Relaxed structures: Hf2Pt2GaBi

The outermost plane of Bi on both faces of a (110) film of Hf2Pt2GaBi was replaced by P, As or Sb. The film has 24 atoms in its cell. They relaxed, at the in-plane lattice that an earlier step gave it.

A (110) film of Hf2Pt2GaBi, about 9 Å thick, relaxed in PBEsol:
24
Lattice="7.6858 0.0001 0 -2.5232 7.2598 0 0 0 19.8135" pbc="T T F"
Bi -2.419 7.18 6.189
Hf 0.104 5.456 6.636
Hf 5.193 1.704 6.683
Pt 0.033 2.744 6.7
Pt 2.538 6.37 6.766
Ga 2.384 3.795 6.865
Pt 3.83 2.626 8.68
Hf 1.307 1.728 8.769
Hf 3.886 5.538 8.799
Pt -1.206 6.408 8.805
Bi 6.388 3.645 8.878
Ga 1.309 7.255 8.851
Bi 2.545 3.645 10.935
Hf 5.15 1.728 11.044
Hf 0.043 5.538 11.015
Pt 2.637 6.408 11.008
Ga 5.152 7.255 10.962
Pt -0.013 2.626 11.133
Ga 6.227 3.795 12.949
Pt -1.304 6.37 13.047
Hf 1.35 1.704 13.131
Pt 3.876 2.744 13.114
Hf 3.947 5.456 13.178
Bi 1.424 7.18 13.625

A (110) film of Hf2Pt2GaBi, about 9 Å thick, relaxed in r2SCAN:
24
Lattice="7.6858 0.0001 0 -2.5232 7.2598 0 0 0 19.8135" pbc="T T F"
Bi -2.416 7.178 6.147
Hf 5.175 1.713 6.647
Hf 0.104 5.459 6.604
Pt 0.03 2.746 6.673
Pt 2.538 6.373 6.739
Ga 2.39 3.791 6.827
Pt 3.83 2.627 8.674
Hf 1.309 1.724 8.751
Hf 3.883 5.543 8.785
Pt -1.201 6.402 8.8
Ga 1.313 7.254 8.839
Bi 6.393 3.639 8.865
Bi 2.55 3.639 10.949
Hf 0.04 5.543 11.028
Pt 2.642 6.402 11.013
Ga 5.156 7.254 10.975
Hf 5.152 1.724 11.063
Pt -0.013 2.627 11.139
Ga 6.233 3.791 12.987
Pt 3.873 2.746 13.141
Pt -1.305 6.373 13.075
Hf 1.332 1.713 13.166
Hf 3.947 5.459 13.21
Bi 1.427 7.178 13.667

A (110) film of Hf2Pt2GaBi, about 9 Å thick, with P for the outermost Bi, relaxed in PBEsol:
24
Lattice="7.6858 0.0001 0 -2.5232 7.2598 0 0 0 20.4353" pbc="T T F"
Hf -0.013 5.491 6.923
Pt 0.073 2.746 7.008
Pt 2.457 6.299 7.037
P 0.028 0.032 7.093
Hf 5.356 1.59 7.085
Ga 2.386 3.768 7.11
Pt 3.846 2.637 8.956
Hf 1.319 1.741 9.096
Hf 3.895 5.554 9.058
Ga 1.306 7.253 9.145
Bi 6.412 3.656 9.209
Pt -1.194 6.422 9.165
Bi 2.57 3.656 11.226
Hf 5.162 1.741 11.339
Pt 2.649 6.422 11.271
Ga 5.149 7.253 11.29
Hf 0.052 5.554 11.377
Pt 0.003 2.637 11.479
P 3.87 0.032 13.342
Ga 6.229 3.768 13.326
Hf 1.513 1.59 13.35
Pt 3.916 2.746 13.427
Pt -1.386 6.299 13.398
Hf 3.83 5.491 13.513

A (110) film of Hf2Pt2GaBi, about 9 Å thick, with P for the outermost Bi, relaxed in r2SCAN:
24
Lattice="7.6858 0.0001 0 -2.5232 7.2598 0 0 0 20.4353" pbc="T T F"
Hf -0.034 5.504 6.898
Hf 5.303 1.626 7.012
Pt 0.048 2.738 6.999
Pt 2.448 6.321 7.002
Ga 2.368 3.777 7.075
P -2.433 7.255 7.056
Pt 3.854 2.636 8.939
Hf 3.9 5.559 9.017
Hf 1.33 1.727 9.073
Ga 1.32 7.254 9.131
Bi 6.418 3.644 9.212
Pt -1.175 6.406 9.184
Bi 2.575 3.644 11.224
Pt 2.668 6.406 11.251
Ga 5.163 7.255 11.304
Hf 5.173 1.727 11.362
Hf 0.057 5.559 11.418
Pt 0.011 2.636 11.496
Hf 1.46 1.626 13.423
Pt 3.891 2.738 13.436
Ga 6.211 3.777 13.36
Pt -1.395 6.321 13.433
P 1.41 7.255 13.379
Hf 3.808 5.504 13.538

A (110) film of Hf2Pt2GaBi, about 9 Å thick, with As for the outermost Bi, relaxed in PBEsol:
24
Lattice="7.6858 0.0001 0 -2.5232 7.2598 0 0 0 20.4353" pbc="T T F"
Hf 0.021 5.495 6.931
As -2.464 7.237 6.911
Hf 5.277 1.654 7.02
Pt 0.05 2.736 7.012
Ga 2.368 3.789 7.129
Pt 2.509 6.34 7.053
Pt 3.84 2.63 8.961
Hf 1.316 1.728 9.087
Hf 3.9 5.536 9.074
Ga 1.315 7.253 9.148
Bi 6.407 3.641 9.203
Pt -1.191 6.407 9.159
Bi 2.564 3.641 11.232
Hf 5.159 1.728 11.348
Pt 2.652 6.408 11.276
Ga 5.157 7.253 11.288
Hf 0.057 5.536 11.362
Pt -0.003 2.63 11.474
Ga 6.211 3.789 13.306
Hf 1.434 1.654 13.416
Pt 3.893 2.736 13.423
Pt -1.334 6.34 13.382
Hf 3.864 5.495 13.504
As 1.379 7.237 13.524

A (110) film of Hf2Pt2GaBi, about 9 Å thick, with As for the outermost Bi, relaxed in r2SCAN:
24
Lattice="7.6858 0.0001 0 -2.5232 7.2598 0 0 0 20.4353" pbc="T T F"
Hf 0.013 5.502 6.901
As -2.443 7.225 6.887
Hf 5.25 1.672 6.974
Pt 0.038 2.742 6.992
Pt 2.502 6.349 7.021
Ga 2.368 3.789 7.091
Pt 3.844 2.628 8.953
Hf 3.898 5.539 9.048
Hf 1.324 1.721 9.065
Ga 1.323 7.252 9.135
Bi 6.41 3.633 9.197
Pt -1.18 6.397 9.165
Bi 2.567 3.633 11.238
Pt 2.663 6.397 11.27
Ga -2.52 7.252 11.3
Hf 5.167 1.721 11.371
Hf 0.055 5.539 11.387
Pt 0.002 2.628 11.482
Ga 6.211 3.789 13.344
Pt 3.881 2.742 13.443
Pt -1.341 6.349 13.414
Hf 1.407 1.671 13.462
Hf 3.855 5.502 13.535
As 1.4 7.225 13.548

A (110) film of Hf2Pt2GaBi, about 9 Å thick, with Sb for the outermost Bi, relaxed in PBEsol:
24
Lattice="7.6858 0.0001 0 -2.5232 7.2598 0 0 0 20.4353" pbc="T T F"
Sb -2.438 7.2 6.669
Hf 0.078 5.473 6.933
Hf 5.202 1.702 6.984
Pt 0.036 2.72 7.011
Pt 2.548 6.371 7.069
Ga 2.368 3.8 7.166
Pt 3.835 2.628 8.982
Hf 1.316 1.727 9.09
Hf 3.891 5.529 9.101
Pt -1.201 6.405 9.127
Bi 6.4 3.641 9.185
Ga 1.314 7.251 9.154
Hf 5.159 1.727 11.346
Bi 2.557 3.641 11.25
Hf 0.048 5.528 11.334
Pt 2.642 6.405 11.308
Ga 5.156 7.251 11.281
Pt -0.008 2.628 11.454
Ga 6.21 3.8 13.269
Pt 3.879 2.72 13.425
Pt -1.295 6.371 13.366
Hf 1.359 1.702 13.451
Hf 3.92 5.473 13.502
Sb 1.405 7.2 13.766

A (110) film of Hf2Pt2GaBi, about 9 Å thick, with Sb for the outermost Bi, relaxed in r2SCAN:
24
Lattice="7.6858 0.0001 0 -2.5232 7.2598 0 0 0 20.4353" pbc="T T F"
Sb -2.433 7.197 6.633
Hf 5.182 1.712 6.949
Hf 0.077 5.476 6.9
Pt 0.032 2.723 6.985
Pt 2.547 6.375 7.042
Ga 2.374 3.796 7.127
Pt 3.837 2.628 8.977
Hf 1.32 1.724 9.071
Hf 3.886 5.532 9.087
Pt -1.196 6.399 9.122
Ga 1.318 7.25 9.142
Bi 6.404 3.635 9.172
Bi 2.561 3.635 11.263
Hf 0.044 5.532 11.348
Pt 2.646 6.399 11.313
Ga 5.161 7.25 11.294
Hf 5.162 1.724 11.365
Pt -0.006 2.628 11.459
Ga 6.217 3.796 13.308
Pt -1.296 6.375 13.393
Hf 1.339 1.712 13.487
Pt 3.875 2.723 13.45
Hf 3.92 5.476 13.535
Sb 1.41 7.197 13.803
